Monoclinic Sn5GeSe12 from first principles

This crystal was built from GeSe2 (Fdd2) by replacing 83.3% of the Ge by Sn in an ordered pattern.

GPAW relaxed the cell in PBEsol, with GPAW's PBE PAW data sets, plane waves to 550 eV, Gaussian smearing of 0.02 eV. That geometry also served for the hybrid HSE06 (VASP). A copy was also relaxed with the machine-learned potential PET-OMat-S+D3(BJ).

Computing times, on virtual CPUs of a shared Intel Xeon server
Method | k-points | One run
PBEsol (GPAW) | 3×3×3 | 6.9 min on 8 CPUs
r2SCAN (VASP) | 3×3×3 | not given
HLE17 (VASP) | 3×3×3 | not given
HSE06 (VASP) | 2×2×2 | not given
PET-OMat-S+D3(BJ) | n/a | under 1 s on 1 CPU
One run is the wall time to compute the 18-atom cell from scratch, at fixed geometry with those k-points, plus any analysis of its bands, orbitals and charges, which differs between methods.

Property | PBEsol | HSE06 | PET-OMat-S+D3(BJ)
Band gap (eV) | 1.26 | 2.32 | n/a
Formation energy (eV/atom) | −0.257 | n/a | −0.254
Volume per atom (Å³) | 33.02 | n/a | 33.09
Bulk modulus (GPa) | n/a | n/a | 15

In PBEsol the gap is indirect; the valence edge is mainly Se p; the conduction edge is mainly Se p and Sn s.

At 0 K, PET-OMat-S+D3(BJ) finds no imaginary vibration in a supercell of 72 atoms.

{"space_group": "C2 (No. 5)", "abc_angstrom": [13.278, 7.317, 13.899], "angles": [90, 118.32, 90], "sites": [["Ge", "2a", 0, 0.984, 0], ["Sn", "2b", 0, 0.2254, 0.5], ["Sn", "4c", 0.256, 0.0084, 0.2789], ["Sn", "4c", 0.0219, 0.2558, 0.7842], ["Se", "4c", 0.1055, 0.7821, 0.1491], ["Se", "4c", 0.0398, 0.0136, 0.6605], ["Se", "4c", 0.1838, 0.3341, 0.2674], ["Se", "4c", 0.4159, 0.0777, 0.2331], ["Se", "4c", 0.1798, 0.3943, 0.5281], ["Se", "4c", 0.3567, 0.6486, 0.0199]]}